Tetragonal YVNO from first principles

This crystal was derived from LuVNO (P4/mmm) by replacing Lu by Y.

Method
Structure relaxed by HSE06 in the program VASP. Also run on that structure: TPSS (VASP). Relaxed separately: r2SCAN (VASP) and the machine-learned potential PET-OMat-S.

Computing times, on virtual CPUs of a shared Intel Xeon server
Method | k-points | One run
HSE06 (VASP) | 3×3×3 | not given
r2SCAN (VASP) | 8×8×8 | not given
TPSS (VASP) | 8×8×8 | not given
mTASK (VASP) | 8×8×8 | not given
PET-OMat-S | n/a | under 1 s on 1 CPU
PBEsol+DMFT (w2dynamics) | 18×18×14 | 4.8 min on 8 CPUs
One run is the wall time to compute the 8-atom cell from scratch, at fixed geometry with those k-points, plus any analysis of its bands, orbitals and charges, which differs between methods. Semilocal runs correct the energies, forces and stresses of HSE06 (VASP) for a coarse k-mesh, and a single run's time leaves them out. DMFT's k-points and times are for primitive cells, which can have fewer atoms, and one run covers its bands and all the iterations of its loop.

The HSE06 k-mesh is coarse, which can put its gap about 0.1 eV off. Bulk YVNO was computed with one antiparallel order, which can lower its symmetry. At its relaxed geometry under PBEsol, the parallel order ends about 285 meV per magnetic atom higher, and no other order was tried.

Properties
Property | Method and value
Band gap (eV) | HSE06 gives 1.92, r2SCAN gives 1.08, TPSS gives 0.59
Formation energy (eV/atom) | HSE06 gives −2.205, r2SCAN gives −2.114
Volume per atom (Å³) | HSE06 gives 12.36, r2SCAN gives 12.41, PET-OMat-S gives 12.89
Bulk modulus (GPa) | PET-OMat-S gives 162
Harmonic-mean electron mass (m_e) | r2SCAN gives 0.368, TPSS gives 0.340
Harmonic-mean hole mass (m_e) | r2SCAN gives 0.89

In HSE06 the gap is indirect. Dynamical mean-field theory (PBEsol+DMFT in w2dynamics; U = 5.8 eV and J = 0.64 eV on V d; a static U of 6 eV on N p and 8 eV on O p) describes the paramagnet at 600 K. Such results depend on U and J, and a gap is typically 0.6 eV off. The paramagnet is an insulator, whose states are 61% V d just below the gap and 77% just above. It has a gap of about 1.1 eV and unscreened d moments of up to 2.8 μB.

Stability
At 0 K, PET-OMat-S finds no imaginary vibration in a supercell of 64 atoms.

Structure
The crystal is tetragonal (P4/mmm). Its 8-atom cell in POSCAR format:
YVNO
1.0
0 -4.6802 0
-4.6802 0 0
-2.3401 -2.3401 -4.516
N O V Y
2 2 2 2
Direct
0.5 0 0
0 0.5 0
0.25 0.25 0.5
0.75 0.75 0.5
0.75 0.25 0.5
0.25 0.75 0.5
0 0 0
0.5 0.5 0

Y has 4 N at 2.34 and 2 O at 2.26 Å; V has 2 N at 2.26 and 4 O at 2.34 Å.